Computed properties of Zn8Sn3GeO16 (Cm)

Zn8Sn3GeO16 was derived from Zn2SiO4 (Imma) by replacing Si by Ge, then replacing 75% of the Ge by Sn in an ordered pattern. The last HSE06 run on this cell left a force of 0.10 eV/Å, so it isn't at rest in the electronic state that this run found.

Structure relaxed by HSE06 in a DFT program. Relaxed separately: r2SCAN and the machine-learned potential MACE-MPA-0.

Computing times, on virtual CPUs of a shared AMD EPYC server
Method | k-points | One run
HSE06 | 4×4×4 | 1.9 min on 6 CPUs
r2SCAN | 4×4×4 | 2 min on 2 CPUs
r2SCAN+D3(BJ) | 4×4×4 | 79 s on 2 CPUs
MACE-MPA-0 | n/a | 1 s on 1 CPU
One run is the wall time to compute the 28-atom cell from scratch, at fixed geometry with those k-points, plus any analysis of its bands, orbitals and charges, which differs between methods.

data_Zn8Sn3GeO16
_symmetry_space_group_name_H-M 'Cm'
_symmetry_Int_Tables_number 8
_cell_length_a 15.009
_cell_length_b 6.034
_cell_length_c 8.649
_cell_angle_alpha 90
_cell_angle_beta 125.12
_cell_angle_gamma 90
loop_
_atom_site_label
_atom_site_fract_x
_atom_site_fract_y
_atom_site_fract_z
O1 0.2537 0 0.5076
O2 0.7392 0 0.4729
O3 0.2484 0 0.0278
O4 0.7495 0 0.9788
O5 0.9872 0 0.23
O6 0.0078 0 0.7692
O7 0.5133 0 0.7548
O8 0.5009 0 0.2429
O9 0.1235 0.2623 0.6275
O10 0.3787 0.2339 0.3727
O11 0.3741 0.2673 0.8771
O12 0.1214 0.2551 0.1286
Sn1 0.1156 0 0.4893
Sn2 0.8821 0 0.5035
Sn3 0.3896 0 0.7702
Ge1 0.6159 0 0.2353
Zn1 0.0004 0 0.0044
Zn2 0.5026 0 0.4974
Zn3 0.2506 0 0.265
Zn4 0.7473 0 0.7361
Zn5 0.1335 0.252 0.886
Zn6 0.3668 0.2503 0.1155

Property | HSE06 | r2SCAN | MACE-MPA-0
Band gap (eV) | 2.04 | 0.84 | n/a
Formation energy (eV/atom) | −1.479 | −1.610 | −1.559
Volume per atom (Å³) | 11.44 | 11.38 | 11.88
Bulk modulus (GPa) | n/a | n/a | 140

In HSE06 the gap is indirect. PBEsol in a DFT program disagrees on the band gap, giving 0.23 eV.

At 0 K, PBEsol in a DFT program finds no imaginary vibration at the zone centre.